Crystal record: Ni4AlGe3 (Im-3m)

This crystal was modelled from NiAl (Pm-3m) by replacing 75% of the Al by Ge in an ordered pattern.

Our DFT code relaxed the cell in r2SCAN, with our DFT code's soft PAW datasets, plane waves to 500 eV, Gaussian smearing of 0.1 eV. That geometry also served for RPA@r2SCAN (VASP). A copy was also relaxed with the hybrid HSE06 (our DFT code) and PBEsol (our DFT code).

Computing times, on virtual CPUs of a shared AMD EPYC server
Method | k-points | One run
r2SCAN (our DFT code) | 10×10×10 | 35 s on 1 CPU
PBEsol (our DFT code) | 10×10×10 | 26 s on 1 CPU
r2SCAN+rVV10 (our DFT code) | 10×10×10 | 22 s on 1 CPU
HSE06 (our DFT code) | 8×8×8 | 38 s on 8 CPUs
RPA@r2SCAN (VASP) | n/a | not given
One run is the wall time to compute the 8-atom cell from scratch, at fixed geometry with those k-points, plus any analysis of its bands, orbitals and charges, which differs between methods. The RPA's time for a cell covers about twenty starts of its program, on the primitive cell and several k-meshes, which count as one run.

The properties listed below are for a state with no moment on Ni. The RPA's numerical error is about 5 meV per atom in a crystal with a clear gap and 15 in one without, or at times three times that, so it doesn't resolve smaller differences. Its formation energies count from magnetic elements whose own energies can be 0.1 to 0.2 eV per atom off. HSE06 tends to make a metal's bands too wide and its moments too large, so a GGA is often nearer to measurement. The density of states is a broadened average over interpolated bands, and can be 20% or more from the value at the Fermi level itself.

Property | r2SCAN | HSE06 | PBEsol | RPA@r2SCAN
Formation energy (eV/atom) | −0.138 | −0.253 | −0.257 | −0.131
Volume per atom (Å³) | 12.25 | 12.17 | 12.22 | n/a
Bulk modulus (GPa) | n/a | 159 | 159 | n/a
Density of states within 0.4 eV of E_F (states/eV per atom) | 0.38 | 0.25 | 0.42 | n/a
Shear modulus (GPa) | n/a | n/a | 32 | n/a
Debye temperature from elasticity (K) | n/a | n/a | 290 | n/a

It has no band gap in r2SCAN, and the states at the Fermi level are mainly Ni d and Ge p. It has none in HSE06 either.

At 0 K, r2SCAN finds no imaginary vibration at the zone centre. In RPA@r2SCAN (VASP), at the r2SCAN geometry, this crystal's energy of mixing from NiAl and NiGe in the Pm-3m structure is −4.7 meV/atom.

The crystal is cubic (Im-3m). Its primitive cell in POSCAR format:
Ni4AlGe3
1.0
2.9044 2.9044 2.9044
-2.9044 2.9044 -2.9044
-2.9044 2.9044 2.9044
Ge Al Ni
3 1 4
Direct
0.5 0 0
0.5 0.5 0.5
0 0 0.5
0 0.5 0
0 0 0
0 0.5 0.5
0.5 0 0.5
0.5 0.5 0